Monoclinic CoNi3Ag2 from first principles

CoNi3Ag2 was modelled from CoNi3Cu2 (P2/m; itself made from Cu by substitution) by replacing Cu by Ag.

Our DFT code relaxed the cell in r2SCAN, with our DFT code's soft PAW datasets, plane waves to 500 eV, Gaussian smearing of 0.1 eV. That geometry also served for PBEsol+SOC (VASP). A copy was also relaxed with PBEsol (our DFT code) and the machine-learned potential MACE-MPA-0.

Computing times, on virtual CPUs of a shared AMD EPYC server
Method | k-points | One run
r2SCAN (our DFT code) | 9×15×6 | 2 min on 2 CPUs
PBEsol (our DFT code) | 9×15×6 | 2.2 min on 1 CPU
PBEsol+SOC (VASP) | 9×15×6 | not given
MS-B86bl (VASP) | 9×15×6 | not given
r2SCAN (our DFT code, second run) | 9×15×6 | 76 s on 2 CPUs
HSE06 (our DFT code) | 7×12×5 | 4.4 min on 8 CPUs
MACE-MPA-0 | n/a | under 1 s on 1 CPU
PBEsol+DMFT (w2dynamics) | 12×8×6 | not given
One run is the wall time to compute the 6-atom cell from scratch, at fixed geometry with those k-points, plus any analysis of its bands, orbitals and charges, which differs between methods. DMFT's k-points and times are for primitive cells, which can have fewer atoms, and one run covers its bands and all the iterations of its loop.

r2SCAN tends to overstate a metal's moments. The density of states is a broadened average over interpolated bands, and can be 20% or more from the value at the Fermi level itself. Bulk CoNi3Ag2 was computed with parallel spins. At its relaxed geometry under PBEsol, the lower of two antiparallel starts ends within 15 meV per magnetic atom, so the true order is left open. A review of the runs doubts the spin moment per atom, formation energy and density of states from HSE06 (our DFT code), as the run may have ended in a false, metastable or unconverged electronic or spin state.

Property | r2SCAN | PBEsol | PBEsol+SOC | MACE-MPA-0
Formation energy (eV/atom) | 0.260 | 0.253 | n/a | 0.251
Spin moment per atom (μB) | 0.63 | 0.54 | 0.55 | n/a
Volume per atom (Å³) | 12.95 | 12.53 | n/a | 13.37
Bulk modulus (GPa) | n/a | 174 | n/a | 133
Density of states at E_F (states/eV per atom) | 0.71 | 1.17 | 1.25 | n/a
Shear modulus (GPa) | n/a | 61 | n/a | 50

It has no band gap in r2SCAN. Dynamical mean-field theory (PBEsol+DMFT in w2dynamics; U = 7.3 eV and J = 0.88 eV on Co d; U = 8.5 eV and J = 0.93 eV on Ni d) describes the paramagnet at 600 K. Such results depend on U and J. The paramagnet is a bad metal, in which d electrons of Co scatter too strongly to form quasiparticles, so it has no mass enhancement. It has unscreened d moments of up to 1.6 μB.

At 0 K, r2SCAN finds no imaginary vibration at the zone centre. In r2SCAN it is unstable against its elements.

data_CoNi3Ag2
_symmetry_space_group_name_H-M 'P2/m'
_symmetry_Int_Tables_number 10
_cell_length_a 4.383
_cell_length_b 2.731
_cell_length_c 6.576
_cell_angle_alpha 90
_cell_angle_beta 99.33
_cell_angle_gamma 90
loop_
_atom_site_label
_atom_site_fract_x
_atom_site_fract_y
_atom_site_fract_z
Co1 0.5 0.5 0
Ni1 0 0 0
Ni2 0.6917 0 0.2858
Ag1 0.2082 0.5 0.3522